Relaxed structures from a DFT study of As on Mg's site in MgO (Fm-3m)

They can include metastable forms and reference structures, such as a clean host or a free molecule. Learned potentials proposed many of the starting structures, and made any amorphous part.

A periodic cell (AsMg79O80, charge +3), relaxed in r2SCAN:
160
Lattice="-4.204 8.408 8.408 -8.408 8.408 -4.204 -4.204 -8.408 8.408" pbc="T T T"
O -8.408 8.408 -2.335
O -4.204 4.204 -2.102
Mg -8.408 6.257 -2.055
O -6.327 6.324 -2.123
As 0 -0.001 0.001
O -4.191 2.075 -0.001
Mg -2.149 2.151 0
Mg -8.411 4.196 0.009
O -6.313 4.205 -0.005
Mg -4.214 4.212 -0.003
Mg -10.512 6.301 0.009
O -8.408 6.332 -0.013
Mg -6.303 6.3 0.006
O -10.477 8.408 -0.016
Mg -10.512 10.515 0.009
Mg -8.409 8.408 0.112
Mg -6.306 0 2.102
O -4.184 0 2.07
Mg -2.146 0 2.147
O -10.531 2.084 2.123
Mg -8.402 2.108 2.099
O -6.306 2.098 2.102
Mg -4.21 2.108 2.104
O -2.081 2.083 2.081
Mg -10.505 4.214 2.099
O -8.413 4.202 2.108
Mg -6.306 4.204 2.102
O -4.2 4.202 2.095
O -10.506 6.306 2.105
Mg -8.407 6.299 2.119
O -6.306 6.309 2.102
Mg -10.514 8.408 2.12
O -8.402 8.408 2.13
Mg -6.306 8.408 2.102
O -10.506 10.509 2.105
Mg -8.407 10.517 2.119
Mg -10.505 12.601 2.099
O -2.102 -4.204 4.204
Mg -6.289 -2.109 4.203
O -4.191 -2.101 4.198
O -10.745 -0.001 4.203
Mg -8.296 0 4.205
O -6.278 0 4.198
Mg -4.199 0 4.21
O -8.421 2.075 4.204
Mg -6.289 2.108 4.203
O -4.191 2.101 4.198
Mg -10.463 2.151 4.204
O -10.537 4.192 4.206
Mg -8.398 4.212 4.207
O -6.3 4.205 4.208
Mg -4.201 4.196 4.194
O -2.102 4.204 4.204
Mg -10.504 6.321 4.209
O -8.403 6.307 4.217
Mg -6.309 6.3 4.197
O -4.204 6.332 4.217
O -10.503 8.408 4.215
Mg -8.414 8.408 4.209
O -6.274 8.408 4.224
Mg -10.504 10.494 4.209
O -8.403 10.509 4.217
O -10.537 12.624 4.206
Mg -6.309 -4.194 6.301
O -4.201 -4.216 6.333
Mg -8.398 -2.107 6.308
O -6.303 -2.102 6.301
Mg -4.199 -2.087 6.3
O -8.424 -0.001 6.273
Mg -6.288 0 6.31
O -4.193 0 6.299
O -10.531 2.083 6.285
Mg -8.398 2.107 6.308
O -6.303 2.101 6.301
Mg -4.199 2.086 6.3
O -12.615 4.191 6.279
Mg -10.507 4.214 6.311
O -8.408 4.204 6.306
Mg -6.309 4.193 6.301
O -4.201 4.215 6.333
Mg -12.617 6.321 6.312
O -10.513 6.306 6.31
Mg -8.418 6.301 6.304
O -6.285 6.324 6.328
Mg -4.204 6.256 6.259
O -12.624 8.408 6.313
Mg -10.528 8.408 6.302
O -8.393 8.408 6.339
Mg -6.352 8.408 6.262
Mg -12.617 10.494 6.312
O -10.513 10.509 6.31
Mg -8.418 10.515 6.304
O -12.614 12.624 6.279
Mg -10.507 12.601 6.311
Mg -10.465 0 6.35
Mg -12.612 2.151 6.353
O -4.204 -6.54 8.407
O -6.279 -4.216 8.405
Mg -4.204 -4.09 8.408
O -8.414 -2.101 8.395
Mg -6.312 -2.087 8.403
O -4.204 -2.079 8.408
O -10.542 0 8.388
Mg -8.402 0 8.404
O -6.313 0 8.396
Mg -4.204 0 8.408
O -12.612 2.075 8.395
Mg -10.507 2.108 8.415
O -8.414 2.101 8.395
Mg -6.312 2.086 8.403
O -4.204 2.078 8.408
Mg -4.204 4.089 8.408
Mg -12.615 4.212 8.418
O -10.517 4.202 8.403
Mg -8.418 4.196 8.405
O -6.279 4.216 8.405
O -12.625 6.307 8.413
Mg -10.527 6.299 8.409
O -8.395 6.332 8.407
Mg -6.353 6.256 8.408
O -4.204 6.539 8.408
Mg -12.616 8.408 8.402
O -10.538 8.408 8.414
Mg -8.52 8.408 8.407
O -6.071 8.408 8.408
O -12.625 10.509 8.413
Mg -10.527 10.517 8.409
Mg -6.311 -4.194 10.512
Mg -8.409 -2.109 10.493
O -6.311 -2.102 10.507
O -8.414 0 10.483
Mg -6.302 0 10.492
O -10.51 2.098 10.51
Mg -8.409 2.109 10.493
O -6.311 2.101 10.507
O -12.616 4.205 10.516
Mg -10.51 4.203 10.51
O -8.403 4.205 10.503
Mg -6.311 4.193 10.512
O -14.735 6.324 10.531
Mg -12.605 6.3 10.507
O -10.51 6.309 10.51
Mg -8.414 6.3 10.512
O -6.285 6.324 10.489
Mg -14.669 8.408 10.465
O -12.631 8.408 10.541
Mg -8.407 0 12.501
Mg -6.304 -2.107 12.602
O -6.339 0 12.627
Mg -10.513 2.108 12.606
O -8.408 2.075 12.625
Mg -6.304 2.107 12.602
Mg -12.602 4.196 12.614
O -10.503 4.202 12.616
Mg -8.405 4.212 12.602
Mg -14.667 6.256 12.612
O -12.625 6.332 12.612
O -10.489 2.083 14.736
Mg -8.408 2.151 14.667
O -8.408 -0.001 14.951

A periodic cell (AsMg79O80, charge +1), relaxed in r2SCAN:
160
Lattice="-4.204 8.408 8.408 -8.408 8.408 -4.204 -4.204 -8.408 8.408" pbc="T T T"
O -4.204 4.204 -2.102
Mg -8.409 6.269 -2.069
O -6.315 6.313 -2.11
O -8.409 8.409 -2.066
As -0.001 0.003 0.003
O -4.208 2.102 -0.002
Mg -2.137 2.138 -0.001
Mg -8.408 4.197 0.007
O -6.308 4.205 -0.002
Mg -4.211 4.211 -0.001
O -8.409 6.306 0.003
Mg -6.305 6.303 0.007
O -10.51 8.408 0.003
Mg -8.41 8.408 0.042
Mg -6.306 0 2.102
O -4.207 0 2.099
Mg -2.137 0 2.136
O -10.517 2.095 2.111
Mg -8.4 2.104 2.101
O -6.306 2.102 2.102
Mg -4.211 2.105 2.103
O -2.095 2.095 2.093
Mg -10.507 4.211 2.1
O -8.409 4.202 2.104
Mg -6.306 4.204 2.102
O -4.202 4.202 2.099
O -10.51 6.307 2.102
Mg -8.408 6.303 2.107
O -6.306 6.306 2.101
Mg -10.514 8.408 2.107
O -8.408 8.408 2.107
Mg -6.306 8.408 2.102
O -10.51 10.509 2.102
Mg -8.408 10.513 2.107
Mg -10.507 12.604 2.101
O -2.102 -4.204 4.204
Mg -6.301 -2.105 4.204
O -4.201 -2.101 4.201
Mg -2.104 -2.105 4.21
O -10.468 0.001 4.205
Mg -8.365 0 4.206
O -6.3 0 4.204
Mg -4.21 0 4.209
Mg -10.474 2.137 4.205
O -8.403 2.102 4.205
Mg -6.301 2.105 4.204
O -4.201 2.101 4.2
Mg -2.105 2.105 4.21
O -10.51 4.209 4.205
Mg -8.4 4.21 4.204
O -6.303 4.206 4.205
Mg -4.203 4.198 4.197
O -2.102 4.204 4.204
Mg -10.507 6.311 4.204
O -8.405 6.307 4.207
Mg -6.306 6.303 4.196
O -4.202 6.306 4.199
O -10.509 8.408 4.204
Mg -8.413 8.408 4.198
O -6.303 8.408 4.2
Mg -10.507 10.504 4.204
O -8.404 10.509 4.207
O -10.51 12.606 4.205
Mg -6.307 -4.196 6.303
O -4.202 -4.2 6.306
Mg -8.401 -2.105 6.308
O -6.305 -2.101 6.306
Mg -4.204 -2.097 6.303
Mg -10.475 0 6.339
O -8.404 0 6.307
Mg -6.301 0 6.31
O -4.203 0 6.305
Mg -12.613 2.139 6.341
O -10.519 2.095 6.298
Mg -8.401 2.104 6.309
O -6.305 2.101 6.306
Mg -4.204 2.096 6.303
O -12.613 4.209 6.305
Mg -10.508 4.212 6.308
O -8.408 4.204 6.306
Mg -6.307 4.196 6.303
O -4.202 4.199 6.306
Mg -12.612 6.312 6.308
O -10.51 6.307 6.306
Mg -8.414 6.304 6.303
O -6.296 6.313 6.313
Mg -4.202 6.272 6.272
O -12.612 8.408 6.306
Mg -10.514 8.408 6.302
O -8.41 8.408 6.306
Mg -6.338 8.408 6.27
Mg -12.612 10.504 6.308
O -10.51 10.508 6.306
Mg -8.414 10.512 6.303
O -12.613 12.606 6.306
Mg -10.508 12.604 6.308
O -4.205 -6.268 8.409
O -6.306 -4.199 8.407
Mg -4.204 -4.159 8.408
O -8.411 -2.101 8.405
Mg -6.308 -2.097 8.408
O -4.204 -2.095 8.408
O -10.513 0 8.41
Mg -8.402 0 8.413
O -6.306 0 8.407
Mg -4.204 0 8.408
O -12.613 2.102 8.412
Mg -10.509 2.105 8.415
O -8.411 2.1 8.405
Mg -6.308 2.096 8.408
O -4.204 2.094 8.408
Mg -12.612 4.211 8.415
O -10.512 4.202 8.406
Mg -8.415 4.197 8.407
O -6.306 4.198 8.407
Mg -4.204 4.159 8.408
O -12.615 6.307 8.411
Mg -10.515 6.303 8.407
O -8.412 6.306 8.407
Mg -6.339 6.27 8.407
O -4.204 6.263 8.409
Mg -12.606 8.408 8.402
O -10.515 8.408 8.407
Mg -8.45 8.408 8.405
O -6.343 8.409 8.408
O -12.614 10.508 8.411
Mg -10.515 10.513 8.407
Mg -6.309 -4.196 10.511
Mg -8.407 -2.105 10.505
O -6.306 -2.101 10.509
O -8.407 0 10.504
Mg -6.302 0 10.505
O -10.51 2.102 10.51
Mg -8.407 2.105 10.505
O -6.306 2.1 10.509
O -12.613 4.205 10.512
Mg -10.51 4.204 10.51
O -8.406 4.206 10.507
Mg -6.309 4.196 10.511
O -14.721 6.313 10.519
Mg -12.604 6.303 10.509
O -10.51 6.306 10.51
Mg -8.415 6.303 10.511
O -6.298 6.313 10.501
Mg -14.68 8.408 10.476
O -12.608 8.408 10.512
Mg -6.303 -2.104 12.605
Mg -8.405 0 12.569
O -6.305 0 12.608
Mg -10.511 2.105 12.604
O -8.406 2.102 12.606
Mg -6.303 2.104 12.605
Mg -12.604 4.198 12.612
O -10.507 4.202 12.613
Mg -8.407 4.21 12.604
Mg -14.68 6.271 12.613
O -12.607 6.306 12.613
O -8.407 0.001 14.671
O -10.501 2.095 14.721
Mg -8.406 2.136 14.678

A periodic cell (AsMg79O80, charge -1), relaxed in r2SCAN:
160
Lattice="-4.204 8.408 8.408 -8.408 8.408 -4.204 -4.204 -8.408 8.408" pbc="T T T"
Mg -8.425 6.256 -2.12
O -6.306 6.321 -2.102
O -8.562 8.258 -1.885
O -4.24 2.126 -0.003
Mg -2.154 2.085 -0.021
Mg -8.412 4.197 0.011
O -6.311 4.208 0.001
Mg -4.215 4.211 -0.006
O -8.411 6.272 0.037
Mg -6.319 6.306 -0.003
Mg -8.431 8.388 0.065
O -4.24 0.003 2.122
Mg -2.154 -0.018 2.081
O -10.507 2.102 2.12
Mg -8.409 2.093 2.107
O -6.309 2.107 2.106
Mg -4.209 2.103 2.098
O -2.089 2.102 2.099
Mg -10.518 4.201 2.103
O -8.408 4.195 2.116
Mg -6.305 4.206 2.106
O -4.207 4.2 2.099
O -10.511 6.304 2.109
Mg -8.408 6.292 2.113
O -6.307 6.305 2.1
Mg -10.521 8.405 2.108
O -8.414 8.405 2.11
Mg -6.307 8.405 2.104
O -10.51 10.503 2.098
Mg -8.41 10.514 2.106
Mg -10.517 12.605 2.093
O -10.284 -0.155 4.054
Mg -6.299 -2.117 4.203
O -4.208 -2.101 4.198
Mg -2.101 -2.103 4.199
Mg -8.339 -0.02 4.189
O -6.299 0.001 4.211
Mg -4.211 -0.003 4.206
O -2.139 -0.002 4.238
O -8.39 2.109 4.217
Mg -6.297 2.113 4.207
O -4.206 2.101 4.198
Mg -2.104 2.093 4.197
Mg -10.452 2.156 4.249
O -10.501 4.22 4.214
Mg -8.388 4.219 4.213
O -6.301 4.21 4.207
Mg -4.2 4.211 4.208
Mg -10.498 6.313 4.206
O -8.399 6.307 4.207
Mg -6.285 6.319 4.215
O -4.197 6.288 4.175
O -10.512 8.407 4.198
Mg -8.394 8.406 4.211
O -6.316 8.407 4.177
O -12.607 10.493 4.204
Mg -10.5 10.503 4.201
O -8.408 10.505 4.193
O -10.485 12.575 4.202
O -12.589 14.508 4.222
As -12.257 0.356 4.557
Mg -6.306 -4.211 6.306
O -4.204 -4.169 6.273
Mg -8.412 -2.106 6.296
O -6.307 -2.097 6.306
Mg -4.205 -2.097 6.292
O -8.393 0.009 6.316
Mg -6.302 -0.001 6.313
O -4.212 -0.001 6.311
Mg -8.373 2.128 6.33
O -6.297 2.1 6.309
Mg -4.202 2.099 6.297
O -12.602 4.219 6.309
Mg -10.483 4.236 6.327
O -8.379 4.23 6.309
Mg -6.281 4.223 6.321
O -4.198 4.177 6.288
Mg -12.611 6.311 6.31
O -10.509 6.312 6.304
Mg -8.385 6.325 6.32
O -6.286 6.321 6.315
O -12.604 8.407 6.298
Mg -10.508 8.407 6.296
O -8.429 8.41 6.285
Mg -12.609 10.504 6.315
O -10.513 10.504 6.303
Mg -8.412 10.501 6.298
O -12.609 12.576 6.331
Mg -10.512 12.606 6.303
O -8.414 12.611 6.303
Mg -10.454 0.044 6.357
Mg -12.569 2.158 6.357
O -10.417 2.192 6.394
Mg -4.19 6.363 6.362
Mg -6.244 8.417 6.361
O -4.361 -6.083 8.256
O -6.343 -4.167 8.406
Mg -4.223 -4.136 8.388
O -8.42 -2.093 8.405
Mg -6.321 -2.098 8.403
O -4.204 -2.089 8.406
O -10.507 0.008 8.421
Mg -8.401 0.001 8.419
O -6.303 -0.002 8.411
Mg -4.203 -0.001 8.407
O -12.605 2.106 8.419
Mg -10.489 2.123 8.436
O -8.388 2.102 8.429
Mg -6.302 2.101 8.413
Mg -4.204 4.149 8.404
Mg -12.611 4.214 8.419
O -10.508 4.221 8.427
Mg -8.39 4.22 8.413
O -6.313 4.18 8.41
O -12.609 6.303 8.403
Mg -10.511 6.304 8.413
O -8.429 6.295 8.408
Mg -6.244 6.365 8.416
O -14.684 8.406 8.372
Mg -12.603 8.404 8.403
O -10.516 8.41 8.399
Mg -8.46 8.405 8.398
O -6.51 8.428 8.425
Mg -14.712 10.507 8.406
O -12.609 10.507 8.415
Mg -10.516 10.518 8.408
O -14.714 12.606 8.411
Mg -6.308 -4.209 10.498
Mg -8.41 -2.112 10.504
O -6.303 -2.103 10.502
O -8.403 -0.001 10.498
Mg -6.295 -0.002 10.506
O -10.51 2.102 10.509
Mg -8.4 2.111 10.509
O -6.298 2.096 10.51
O -12.61 4.198 10.506
Mg -10.508 4.209 10.514
O -8.411 4.203 10.509
Mg -6.307 4.2 10.502
O -14.709 6.273 10.477
Mg -12.616 6.306 10.513
O -10.511 6.306 10.512
Mg -8.411 6.302 10.498
O -6.335 6.275 10.512
Mg -14.729 8.388 10.461
O -12.575 8.407 10.479
Mg -10.509 8.408 10.506
O -6.299 -4.215 12.599
Mg -6.313 -2.111 12.604
Mg -8.407 -0.007 12.557
Mg -10.51 2.091 12.606
O -8.402 2.122 12.577
Mg -12.604 4.195 12.61
O -10.507 4.196 12.607
Mg -8.406 4.208 12.604
Mg -14.73 6.254 12.594
O -12.575 6.27 12.613
O -8.384 0.019 14.508
O -10.54 2.103 14.681
Mg -8.424 2.084 14.664

A periodic cell (AsMg79O80, charge -3), relaxed in r2SCAN:
160
Lattice="-4.204 8.408 8.408 -8.408 8.408 -4.204 -4.204 -8.408 8.408" pbc="T T T"
Mg -8.415 6.345 -2.159
O -6.25 6.259 -2.11
O -7.962 8.377 -1.693
Mg -1.996 2.023 0.029
O -4.256 2.128 0.003
O -10.511 4.176 0.024
Mg -8.415 4.205 0.003
O -6.313 4.211 0.001
Mg -4.201 4.197 -0.004
Mg -10.51 6.275 0.01
O -8.417 6.273 0.048
Mg -6.314 6.333 -0.02
Mg -10.512 10.537 0.01
Mg -8.378 8.404 0.115
As -0.516 -0.001 0.705
O -4.271 -0.001 2.114
O -10.492 2.097 2.095
Mg -8.419 2.096 2.118
O -6.315 2.108 2.102
Mg -4.23 2.135 2.09
Mg -10.528 4.19 2.126
O -8.406 4.198 2.109
Mg -6.314 4.214 2.097
O -4.233 4.229 2.104
O -10.513 6.319 2.106
Mg -8.405 6.287 2.113
O -6.308 6.301 2.112
Mg -10.52 8.406 2.108
O -8.414 8.406 2.128
O -10.513 10.494 2.105
Mg -8.406 10.523 2.111
Mg -10.527 12.622 2.127
Mg -2.288 0.002 2.234
O -2.217 2.213 2.195
O -12.535 2.486 4.089
O -12.527 14.326 4.099
Mg -6.305 -2.123 4.204
O -4.229 -2.087 4.206
O -10.258 -0.005 4.192
Mg -8.334 -0.002 4.186
O -6.298 -0.002 4.209
Mg -4.241 -0.002 4.223
O -2.129 -0.002 4.246
Mg -10.586 2.043 4.203
O -8.368 2.125 4.205
Mg -6.306 2.119 4.206
O -4.229 2.085 4.208
Mg -8.407 4.205 4.213
O -6.306 4.202 4.198
Mg -4.203 4.207 4.207
Mg -12.607 4.335 4.197
O -10.458 4.281 4.205
Mg -10.485 6.32 4.209
O -8.393 6.312 4.197
Mg -6.288 6.295 4.206
O -4.195 6.287 4.18
O -10.532 8.406 4.183
Mg -8.408 8.406 4.197
O -6.314 8.405 4.168
Mg -10.485 10.491 4.209
O -8.393 10.499 4.195
Mg -12.606 12.477 4.202
O -10.454 12.528 4.204
O -4.203 -4.121 6.249
Mg -10.366 -0.004 6.234
Mg -12.624 2.058 6.248
O -8.51 8.404 6.215
Mg -6.241 8.407 6.226
Mg -6.282 -4.221 6.32
Mg -8.396 -2.127 6.295
O -6.305 -2.094 6.311
Mg -4.208 -2.091 6.287
O -8.346 -0.003 6.335
Mg -6.306 -0.002 6.317
O -4.217 -0.001 6.31
O -10.464 2.134 6.298
Mg -8.398 2.12 6.295
O -6.305 2.09 6.312
Mg -4.209 2.088 6.289
O -4.203 4.121 6.252
O -12.614 4.243 6.335
Mg -10.512 4.199 6.288
O -8.394 4.214 6.31
Mg -6.283 4.218 6.325
Mg -12.614 6.309 6.327
O -10.523 6.31 6.307
Mg -8.383 6.324 6.322
O -6.296 6.282 6.272
O -12.612 8.405 6.308
Mg -10.531 8.406 6.288
Mg -12.614 10.501 6.328
O -10.523 10.5 6.307
Mg -8.383 10.487 6.321
O -12.612 12.565 6.337
Mg -10.509 12.609 6.289
O -8.392 12.595 6.308
Mg -4.197 6.348 6.365
O -6.658 8.421 8.073
O -6.333 -4.155 8.413
O -8.4 -2.102 8.411
Mg -6.322 -2.099 8.411
O -4.207 -2.06 8.41
Mg -8.393 -0.002 8.431
O -6.299 -0.002 8.42
Mg -4.209 -0.003 8.411
O -12.621 2.124 8.447
Mg -10.517 2.071 8.389
O -8.401 2.099 8.411
Mg -6.323 2.094 8.411
O -4.206 2.056 8.41
O -14.715 4.227 8.432
Mg -12.619 4.199 8.408
O -10.516 4.193 8.407
Mg -8.402 4.21 8.404
O -6.33 4.15 8.414
Mg -14.72 6.312 8.428
O -12.609 6.308 8.415
Mg -10.521 6.287 8.405
O -8.456 6.281 8.412
Mg -6.195 6.392 8.442
O -14.681 8.405 8.388
Mg -12.621 8.407 8.429
O -10.539 8.407 8.399
Mg -8.509 8.408 8.361
Mg -14.719 10.5 8.427
O -12.609 10.504 8.416
Mg -10.523 10.527 8.405
O -10.401 -0.001 8.537
Mg -6.311 -4.192 10.51
Mg -8.413 -2.109 10.509
O -6.303 -2.093 10.513
Mg -10.484 -0.002 10.534
O -8.371 -0.002 10.526
Mg -6.294 -0.002 10.521
O -10.513 2.104 10.518
Mg -8.412 2.106 10.509
O -6.303 2.088 10.513
O -12.608 4.204 10.512
Mg -10.516 4.192 10.504
O -8.435 4.177 10.51
Mg -6.309 4.189 10.511
O -14.695 6.306 10.503
Mg -12.622 6.308 10.524
O -10.518 6.297 10.508
Mg -8.431 6.272 10.499
O -12.573 8.406 10.491
Mg -10.521 8.407 10.503
O -6.416 6.192 10.603
Mg -14.778 8.406 10.589
Mg -8.38 -0.003 12.573
Mg -10.493 2.109 12.612
O -8.4 2.118 12.586
Mg -12.609 4.197 12.619
O -10.509 4.202 12.602
Mg -8.406 4.199 12.613
O -12.571 6.277 12.611
Mg -14.782 6.355 12.614
O -8.394 -0.002 14.514
O -10.5 2.127 14.674
Mg -8.403 2.056 14.766

A periodic cell (AsMg79O80, charge -2, atomic moments summing to 0.7 μB), relaxed in r2SCAN:
160
Lattice="-4.204 8.408 8.408 -8.408 8.408 -4.204 -4.204 -8.408 8.408" pbc="T T T"
Mg -8.386 6.294 -2.14
O -6.254 6.259 -2.103
O -8.061 8.305 -1.775
O -4.236 2.121 0.002
Mg -2.075 2.085 0.023
Mg -8.412 4.2 0.006
O -6.308 4.204 0.002
Mg -4.207 4.204 -0.004
Mg -10.5 6.295 0
O -8.411 6.271 0.041
Mg -6.308 6.318 -0.011
Mg -8.373 8.4 0.09
As -0.478 0.085 0.565
O -4.249 0.008 2.107
O -10.499 2.104 2.095
Mg -8.419 2.095 2.114
O -6.314 2.107 2.102
Mg -4.235 2.137 2.103
Mg -10.523 4.197 2.114
O -8.409 4.197 2.106
Mg -6.315 4.212 2.1
O -4.231 4.226 2.104
O -10.513 6.318 2.1
Mg -8.407 6.29 2.109
O -6.308 6.304 2.106
Mg -10.519 8.409 2.103
O -8.414 8.409 2.115
O -10.514 10.502 2.103
Mg -8.407 10.524 2.107
Mg -10.525 12.626 2.124
Mg -2.244 0.048 2.206
O -2.205 2.204 2.191
O -12.545 2.415 4.119
Mg -6.304 -2.115 4.2
O -4.21 -2.087 4.194
O -10.289 0.004 4.213
Mg -8.351 -0.002 4.195
O -6.299 0 4.207
Mg -4.233 0.003 4.218
O -2.119 0.007 4.227
Mg -10.548 2.062 4.205
O -8.378 2.124 4.208
Mg -6.31 2.117 4.207
O -4.228 2.095 4.213
Mg -2.111 2.134 4.224
Mg -8.41 4.205 4.208
O -6.309 4.202 4.198
Mg -4.207 4.216 4.214
O -10.474 4.26 4.204
Mg -10.495 6.315 4.204
O -8.401 6.31 4.194
Mg -6.292 6.298 4.202
O -4.201 6.292 4.182
O -10.529 8.408 4.183
Mg -8.413 8.408 4.192
O -6.321 8.409 4.164
Mg -10.493 10.499 4.204
O -8.399 10.506 4.193
Mg -12.607 12.501 4.2
O -10.472 12.552 4.203
O -12.575 14.386 4.173
O -8.491 8.408 6.227
Mg -6.266 8.405 6.223
Mg -6.291 -4.213 6.31
O -4.203 -4.145 6.263
Mg -8.396 -2.121 6.296
O -6.301 -2.097 6.307
Mg -4.205 -2.094 6.288
Mg -10.394 -0.01 6.273
O -8.356 -0.001 6.335
Mg -6.306 -0.001 6.316
O -4.214 0 6.305
Mg -12.639 2.107 6.285
O -10.491 2.121 6.308
Mg -8.404 2.114 6.299
O -6.307 2.095 6.311
Mg -4.211 2.096 6.295
O -4.205 4.15 6.275
O -12.62 4.237 6.331
Mg -10.514 4.202 6.293
O -8.405 4.209 6.306
Mg -6.294 4.209 6.311
Mg -12.617 6.312 6.323
O -10.524 6.309 6.305
Mg -8.398 6.319 6.308
O -6.303 6.277 6.272
O -12.612 8.407 6.306
Mg -10.529 8.407 6.286
Mg -12.615 10.502 6.324
O -10.519 10.504 6.305
Mg -8.396 10.495 6.307
O -12.612 12.569 6.337
Mg -10.504 12.605 6.293
Mg -4.205 6.355 6.374
O -6.626 8.362 8.113
O -6.329 -4.17 8.413
Mg -4.199 -4.103 8.399
O -8.401 -2.103 8.411
Mg -6.319 -2.098 8.41
O -4.208 -2.072 8.408
Mg -8.396 0 8.427
O -6.301 0 8.418
Mg -4.21 -0.001 8.408
O -12.62 2.116 8.428
Mg -10.513 2.087 8.399
O -8.406 2.103 8.411
Mg -6.322 2.097 8.411
O -4.208 2.068 8.409
O -14.717 4.229 8.434
Mg -12.621 4.208 8.414
O -10.519 4.198 8.408
Mg -8.411 4.206 8.402
O -6.335 4.165 8.41
O -12.614 6.31 8.417
Mg -10.524 6.292 8.405
O -8.45 6.28 8.406
Mg -6.256 6.325 8.397
O -14.69 8.409 8.39
Mg -12.625 8.408 8.427
O -10.535 8.408 8.4
Mg -8.505 8.405 8.362
O -12.612 10.506 8.416
Mg -10.522 10.523 8.405
O -10.43 0.002 8.494
Mg -6.32 -4.181 10.521
Mg -8.413 -2.106 10.51
O -6.306 -2.093 10.513
Mg -10.491 0.001 10.522
O -8.384 0.002 10.517
Mg -6.297 0.001 10.518
O -10.511 2.11 10.511
Mg -8.408 2.112 10.508
O -6.304 2.097 10.51
O -12.612 4.208 10.51
Mg -10.514 4.203 10.506
O -8.416 4.202 10.508
Mg -6.303 4.203 10.506
O -14.712 6.312 10.519
Mg -12.625 6.315 10.525
O -10.513 6.305 10.507
Mg -8.417 6.295 10.494
O -6.341 6.287 10.539
O -12.584 8.408 10.497
Mg -10.521 8.409 10.505
Mg -14.78 8.412 10.587
Mg -6.318 -2.088 12.635
Mg -8.388 0 12.571
Mg -10.498 2.11 12.608
O -8.404 2.125 12.584
Mg -6.312 2.095 12.624
Mg -12.613 4.204 12.614
O -10.507 4.206 12.603
Mg -8.405 4.205 12.61
O -6.308 4.198 12.616
O -12.578 6.284 12.612
Mg -14.772 6.353 12.621
O -8.41 0.007 14.518
O -10.509 2.12 14.691
Mg -8.406 2.066 14.746
O -12.598 4.19 14.715
